Relaxed structures: Au4FBr3

In Au4FBr3, one Au atom in 16 (next to 2 Br) was replaced by Zn, Pt or Hg. All runs used one cell of 32 atoms, in which the atoms and the lattice relaxed.

Au4FBr3 (Cmm2), relaxed in r2SCAN+D3(BJ):
{"group": "Cmm2", "cell": {"a": 5.839, "b": 6.021, "c": 11.148}, "sites": [["Au", "4d", 0.2485, 0, 0.9833], ["Au", "4e", 0, 0.2458, 0.536], ["Br", "2a", 0, 0, 0.1636], ["Br", "2b", 0, 0.5, 0.3674], ["Br", "2b", 0, 0.5, 0.8053], ["F", "2a", 0, 0, 0.671]]}

Au4FBr3 (Cmm2), relaxed in rVV10:
{"group": "Cmm2", "cell": {"a": 5.947, "b": 6.137, "c": 11.043}, "sites": [["Au", "4d", 0.2486, 0.5, 0.9846], ["Au", "4e", 0, 0.2546, 0.5348], ["Br", "2a", 0, 0, 0.3608], ["Br", "2a", 0, 0, 0.8009], ["Br", "2b", 0, 0.5, 0.1707], ["F", "2b", 0, 0.5, 0.6748]]}

Au4FBr3 (Cmm2), relaxed in r2SCAN+rVV10:
{"group": "Cmm2", "cell": {"a": 5.805, "b": 5.959, "c": 11.187}, "sites": [["Au", "4d", 0.2485, 0.5, 0.9825], ["Au", "4e", 0, 0.2532, 0.537], ["Br", "2a", 0, 0, 0.3669], ["Br", "2a", 0, 0, 0.8042], ["Br", "2b", 0, 0.5, 0.1632], ["F", "2b", 0, 0.5, 0.6726]]}

Zn substituting for Au (next to 2 Br) in Au4FBr3 (Cmm2), 1 in 16, relaxed in r2SCAN+D3(BJ):
32
Lattice="5.7709 5.8949 -0.029 -5.7709 5.8949 0.029 5.7166 0 11.4127" pbc="T T T"
Au -1.627 5.895 0.094
Au 1.433 2.723 0.202
Au -1.431 2.946 0.21
Au 1.471 5.895 0.205
Au -1.431 8.844 0.21
Au 1.433 9.067 0.202
Zn -4.335 5.895 0.277
Au 4.497 5.895 0.3
Br -0.119 5.895 2.058
Br 2.887 2.927 2.194
Br 2.887 8.863 2.194
Br 5.748 5.895 2.433
F 2.746 5.895 3.736
F -0.019 3.004 3.751
F -2.864 5.895 3.773
F -0.019 8.786 3.751
Au 5.745 4.422 5.235
Au 5.745 7.368 5.235
Au 2.862 1.465 5.276
Au -0.029 4.411 5.303
Au 2.852 4.434 5.267
Au -0.029 7.378 5.303
Au 2.852 7.356 5.267
Au 2.862 10.325 5.276
Br 2.877 2.953 7.203
Br -0.045 5.895 7.229
Br 5.796 5.895 7.196
Br 2.877 8.836 7.203
Br 2.82 5.895 9.404
Br 5.723 2.931 9.584
Br 5.723 8.859 9.584
Br 8.722 5.895 9.703

Zn substituting for Au (next to 2 Br) in Au4FBr3 (Cmm2), 1 in 16, relaxed in rVV10:
32
Lattice="5.882 6.0083 -0.0254 -5.882 6.0083 0.0254 5.8332 0 11.298" pbc="T T T"
Au -1.627 6.008 0.087
Au 1.464 2.815 0.186
Au -1.457 3.001 0.19
Au 1.495 6.008 0.184
Au -1.457 9.016 0.19
Au 1.464 9.201 0.186
Zn -4.409 6.008 0.272
Au 4.551 6.008 0.267
Br -0.1 6.008 2.1
Br 2.944 2.989 2.222
Br 2.944 9.028 2.222
Br 5.859 6.008 2.428
F 2.812 6.008 3.648
F -0.019 3.058 3.665
F -2.928 6.008 3.685
F -0.019 8.959 3.665
Au 2.915 1.49 5.24
Au 2.912 4.518 5.223
Au 5.856 4.512 5.211
Au 2.912 7.498 5.223
Au 5.856 7.504 5.211
Au 2.915 10.527 5.24
Au -0.027 4.488 5.253
Au -0.027 7.528 5.253
Br 2.935 3.012 7.211
Br -0.045 6.008 7.216
Br 5.921 6.008 7.233
Br 2.935 9.005 7.211
Br 2.871 6.008 9.261
Br 5.845 2.981 9.405
Br 5.845 9.036 9.405
Br 8.87 6.008 9.504

Zn substituting for Au (next to 2 Br) in Au4FBr3 (Cmm2), 1 in 16, relaxed in r2SCAN+rVV10:
32
Lattice="5.7414 5.8487 -0.0294 -5.7414 5.8487 0.0294 5.6866 0 11.4296" pbc="T T T"
Au -1.616 5.849 0.107
Au 1.426 2.721 0.209
Au -1.425 2.923 0.217
Au 1.465 5.849 0.212
Au -1.425 8.774 0.217
Au 1.426 8.977 0.209
Zn -4.317 5.849 0.282
Au 4.471 5.849 0.301
Br -0.115 5.849 2.078
Br 2.871 2.91 2.21
Br 2.871 8.788 2.21
Br 5.717 5.849 2.442
F -0.018 2.986 3.739
F 2.724 5.849 3.724
F -0.018 8.711 3.739
F -2.846 5.849 3.763
Au 5.716 4.391 5.232
Au 5.716 7.307 5.232
Au 2.847 1.457 5.277
Au -0.029 4.379 5.305
Au 2.838 4.396 5.266
Au -0.029 7.319 5.305
Au 2.838 7.301 5.266
Au 2.847 10.241 5.277
Br 2.863 2.931 7.22
Br -0.044 5.849 7.246
Br 5.767 5.849 7.212
Br 2.863 8.767 7.22
Br 2.806 5.849 9.429
Br 5.694 2.916 9.598
Br 5.694 8.781 9.598
Br 8.672 5.849 9.712

Pt substituting for Au (next to 2 Br) in Au4FBr3 (Cmm2), 1 in 16, spin-polarized, relaxed in r2SCAN+D3(BJ):
32
Lattice="5.7988 5.8941 0.0171 -5.7988 5.8941 -0.0171 5.83 0 11.324" pbc="T T T"
Au 1.437 2.813 0.199
Au -1.447 2.949 0.194
Pt -4.353 5.894 0.174
Au -1.529 5.894 0.22
Au 1.464 5.894 0.199
Au 4.399 5.894 0.181
Au -1.447 8.839 0.194
Au 1.437 8.976 0.199
Br 2.891 2.945 2.204
Br 0.005 5.894 2.169
Br 5.857 5.894 2.201
Br 2.891 8.843 2.204
F 0.01 2.953 3.709
F -2.86 5.894 3.715
F 2.923 5.894 3.701
F 0.01 8.836 3.709
Au 0.019 4.408 5.24
Au 2.92 4.436 5.235
Au 5.82 4.412 5.25
Au 0.019 7.381 5.24
Au 2.92 7.352 5.235
Au 5.82 7.376 5.25
Au 2.921 1.465 5.255
Au 2.921 10.323 5.255
Br 2.916 2.961 7.171
Br 0.022 5.894 7.164
Br 5.816 5.894 7.181
Br 2.916 8.827 7.171
Br 5.824 2.957 9.495
Br 2.863 5.894 9.492
Br 8.723 5.894 9.515
Br 5.824 8.831 9.495

Pt substituting for Au (next to 2 Br) in Au4FBr3 (Cmm2), 1 in 16, spin-polarized, relaxed in rVV10:
32
Lattice="5.8935 5.9953 0.0237 -5.8935 5.9953 -0.0237 5.9381 0 11.2582" pbc="T T T"
Au 1.46 2.89 0.185
Au -1.472 3.001 0.178
Pt -4.427 5.995 0.152
Au -1.565 5.995 0.213
Au 1.484 5.995 0.186
Au 4.478 5.995 0.159
Au -1.472 8.99 0.178
Au 1.46 9.1 0.185
Br 2.941 3.019 2.243
Br 0.006 5.995 2.203
Br 5.961 5.995 2.233
Br 2.941 8.972 2.243
F 0.018 3.011 3.645
F -2.897 5.995 3.641
F 2.974 5.995 3.639
F 0.018 8.98 3.645
Au 2.977 1.489 5.234
Au 0.028 4.486 5.226
Au 2.976 4.512 5.218
Au 5.924 4.486 5.232
Au 0.028 7.505 5.226
Au 2.976 7.479 5.218
Au 5.924 7.505 5.232
Au 2.977 10.502 5.234
Br 2.975 3.01 7.202
Br 0.033 5.995 7.203
Br 5.918 5.995 7.211
Br 2.975 8.981 7.202
Br 5.925 3.038 9.362
Br 2.91 5.995 9.363
Br 8.87 5.995 9.387
Br 5.925 8.953 9.362

Pt substituting for Au (next to 2 Br) in Au4FBr3 (Cmm2), 1 in 16, spin-polarized, relaxed in r2SCAN+rVV10:
32
Lattice="5.7638 5.8451 0.0189 -5.7638 5.8451 -0.0189 5.798 0 11.3539" pbc="T T T"
Au 1.429 2.812 0.207
Au -1.437 2.925 0.201
Pt -4.328 5.845 0.181
Au -1.522 5.845 0.232
Au 1.454 5.845 0.208
Au 4.375 5.845 0.186
Au -1.437 8.765 0.201
Au 1.429 8.878 0.207
Br 2.877 2.936 2.224
Br 0.005 5.845 2.189
Br 5.824 5.845 2.217
Br 2.877 8.754 2.224
F 0.012 2.933 3.703
F -2.84 5.845 3.7
F 2.906 5.845 3.699
F 0.012 8.757 3.703
Au 0.021 4.376 5.249
Au 2.904 4.395 5.242
Au 0.021 7.314 5.249
Au 2.904 7.296 5.242
Au 2.905 1.455 5.255
Au 5.786 4.377 5.253
Au 5.786 7.313 5.253
Au 2.905 10.235 5.255
Br 2.9 2.931 7.192
Br 0.024 5.845 7.193
Br 5.781 5.845 7.2
Br 2.9 8.759 7.192
Br 5.79 2.951 9.522
Br 2.845 5.845 9.524
Br 8.672 5.845 9.544
Br 5.79 8.74 9.522

Hg substituting for Au (next to 2 Br) in Au4FBr3 (Cmm2), 1 in 16, relaxed in r2SCAN+D3(BJ):
32
Lattice="5.8189 5.982 -0.1069 -5.8189 5.982 0.1069 5.6234 0 11.3025" pbc="T T T"
Au 1.463 2.943 0.182
Au -1.428 2.987 0.225
Au 1.476 5.982 0.176
Au -1.428 8.977 0.225
Au 1.463 9.021 0.182
Au 4.405 5.982 0.323
Hg -4.344 5.982 0.352
Br 2.945 2.963 2.14
Br -0.109 5.982 2.056
Br 2.945 9.001 2.14
Br 5.504 5.982 2.517
F -0.075 3.13 3.753
F -2.979 5.982 3.77
F 2.613 5.982 3.776
F -0.075 8.834 3.753
Au 5.72 4.391 5.121
Au 5.72 7.573 5.121
Au 2.812 1.464 5.195
Au 2.812 10.5 5.195
Au -0.112 4.519 5.332
Au 2.781 4.496 5.26
Au -0.112 7.445 5.332
Au 2.781 7.468 5.26
Br 5.785 5.982 6.951
Br 2.833 2.945 7.122
Br 2.833 9.019 7.122
Br -0.13 5.982 7.276
Br 3.004 5.982 9.149
Br 5.636 2.942 9.488
Br 8.64 5.982 9.544
Br 5.636 9.022 9.488
Au 4.127 5.982 11.312

Hg substituting for Au (next to 2 Br) in Au4FBr3 (Cmm2), 1 in 16, relaxed in rVV10:
32
Lattice="5.934 6.1089 -0.1063 -5.934 6.1089 0.1063 5.733 0 11.1455" pbc="T T T"
Au 1.507 6.109 0.148
Au -1.451 3.049 0.201
Au 1.499 3.025 0.164
Au -1.451 9.169 0.201
Au 1.499 9.193 0.164
Au 4.478 6.109 0.28
Hg -4.422 6.109 0.362
Br -0.095 6.109 2.084
Br 3.01 3.039 2.162
Br 3.01 9.179 2.162
Br 5.601 6.109 2.523
F -0.076 3.206 3.66
F -3.048 6.109 3.655
F 2.67 6.109 3.694
F -0.076 9.012 3.66
Au 2.861 1.488 5.128
Au 5.829 4.469 5.078
Au 5.829 7.749 5.078
Au 2.861 10.73 5.128
Au 2.833 4.59 5.211
Au 2.833 7.628 5.211
Au -0.119 4.616 5.277
Au -0.119 7.601 5.277
Br 5.915 6.109 6.934
Br 2.876 2.996 7.102
Br 2.876 9.222 7.102
Br -0.144 6.109 7.263
Br 3.048 6.109 8.952
Br 5.758 3.014 9.266
Br 8.794 6.109 9.299
Br 5.758 9.204 9.266
Au 4.222 6.109 11.143

Hg substituting for Au (next to 2 Br) in Au4FBr3 (Cmm2), 1 in 16, relaxed in r2SCAN+rVV10:
32
Lattice="5.7883 5.9223 -0.1075 -5.7883 5.9223 0.1075 5.5932 0 11.333" pbc="T T T"
Au 1.453 2.921 0.192
Au -1.423 2.957 0.235
Au 1.465 5.922 0.185
Au -1.423 8.887 0.235
Au 1.453 8.924 0.192
Au 4.375 5.922 0.326
Hg -4.323 5.922 0.363
Br -0.111 5.922 2.077
Br 2.925 2.937 2.16
Br 2.925 8.908 2.16
Br 5.473 5.922 2.526
F -0.068 3.09 3.746
F -0.068 8.755 3.746
F -2.962 5.922 3.761
F 2.592 5.922 3.763
Au 5.691 4.364 5.131
Au 5.691 7.481 5.131
Au 2.798 1.455 5.198
Au 2.798 10.39 5.198
Au 2.769 4.447 5.262
Au -0.109 4.469 5.333
Au -0.109 7.375 5.333
Au 2.769 7.397 5.262
Br 5.757 5.922 6.995
Br 2.821 2.916 7.146
Br 2.821 8.928 7.146
Br -0.127 5.922 7.288
Br 2.988 5.922 9.185
Br 5.606 2.91 9.518
Br 5.606 8.934 9.518
Br 8.587 5.922 9.568
Au 4.106 5.922 11.353
